Orthorhombic Fe3Pt2Pd from first principles

The starting structure is a calculated one from the Alexandria database (agm005773277).

Method
We optimised the atoms and lattice with plane-wave r2SCAN in VASP, keeping the symmetry. We then ran BEEF-vdW (VASP) on the result. For comparison we relaxed it with PBEsol (VASP).

Computing times, on virtual CPUs of a shared Intel Xeon server
Method | k-points | One run
r2SCAN (VASP) | 10×10×10 | not given
r2SCAN (GPAW) | 10×10×10 | 66 min on 8 CPUs
PBEsol (VASP) | 10×10×10 | not given
BEEF-vdW (VASP) | 10×10×10 | not given
One run is the wall time to compute the 12-atom cell from scratch, at fixed geometry with those k-points, plus any analysis of its bands, orbitals and charges, which differs between methods.

r2SCAN tends to overstate a metal's moments. BEEF-vdW is a GGA with nonlocal correlation for dispersion forces, fitted with surface chemistry in mind. The density of states is a broadened average over interpolated bands, and can be 20% or more from the value at the Fermi level itself. The spins were started parallel.

Properties
Property | Method and value
Formation energy (eV/atom) | r2SCAN gives −0.273, PBEsol gives −0.150
Spin moment per atom (μB) | r2SCAN gives 1.77, PBEsol gives 1.61, BEEF-vdW gives 1.66
Volume per atom (Å³) | r2SCAN gives 13.84, PBEsol gives 13.32
Density of states within 0.4 eV of E_F (states/eV per atom) | r2SCAN gives 0.63, PBEsol gives 0.77, BEEF-vdW gives 0.76

It has no band gap in r2SCAN, and the states at the Fermi level are mainly Fe d.

Structure
The crystal is orthorhombic (Imma). Its primitive cell in POSCAR format:
Fe3Pt2Pd
1.0
3.8662 0 0
-1.9331 3.7139 5.7835
1.9331 -3.7139 5.7835
Fe Pd Pt
6 2 4
Direct
0.5 0.5 0.5
0 0 0
0.5012 0.8349 0.8325
0.4988 0.1651 0.1675
0.9988 0.3325 0.3349
0.0012 0.6675 0.6651
0.75 0.5817 0.0817
0.25 0.4183 0.9183
0.75 0.916 0.416
0.25 0.084 0.584
0.75 0.2525 0.7525
0.25 0.7475 0.2475